Ga3Al2Sb2As3 (Imm2)

This crystal was derived from Ga3Al2P2As3 (Imm2; itself made from GaAs by substitution) by replacing P by Sb.

How was it computed?
VASP relaxed the cell in PBE, with PBE PAW potentials (Al, Ga_d, As, Sb), a 520 eV cutoff, Gaussian smearing of 0.02 eV. That geometry also served for the hybrid HSE06@PBE (GPAW). A copy was also relaxed with the machine-learned potential PET-MAD-S 1.6.

Computing times, on virtual CPUs of a shared server
Method | k-points | One run
PBE (VASP) | 6×6×6 | not given
mBJ (VASP) | 6×6×6 | not given
HSE06@PBE (GPAW) | 3×3×3 | 10 min on 2 CPUs
PET-MAD-S 1.6 | n/a | under 1 s on 1 CPU
One run is the wall time to compute the 10-atom cell from scratch, at fixed geometry with those k-points, plus any analysis of its bands, orbitals and charges, which differs between methods.

Where are the atoms?
The crystal is orthorhombic (Imm2). Its primitive cell in POSCAR format:
Ga3Al2Sb2As3
1.0
-4.1978 0 0
0 0 -5.9276
2.0989 -10.4803 -2.9638
Al Sb Ga As
2 2 3 3
Direct
0.2072 0.777 0.4144
0.7928 0.1913 0.5856
0.8967 0.353 0.7933
0.1033 0.1464 0.2067
0.4005 0.6197 0.8011
0 0.9891 0
0.5995 0.4208 0.1989
0.5 0.7537 0
0.7006 0.5489 0.4012
0.2994 0.9501 0.5988

What is known of its stability?
At 0 K, PET-MAD-S 1.6 finds no imaginary vibration in a supercell of 80 atoms.

What does the calculation predict?
Band gap (eV): PBE gives 0.31, HSE06@PBE gives 0.99
Formation energy (eV/atom): PBE gives −0.291, PET-MAD-S 1.6 gives −0.392
Volume per atom (Å³): PBE gives 26.08, PET-MAD-S 1.6 gives 25.18
Bulk modulus (GPa): PET-MAD-S 1.6 gives 59
Harmonic-mean electron mass (m_e): PBE gives 0.032
Harmonic-mean hole mass (m_e): PBE gives 0.26

In PBE the gap is nearly direct; the valence edge is mainly Sb p, As p and Ga p; the conduction edge is mainly Ga s and As s.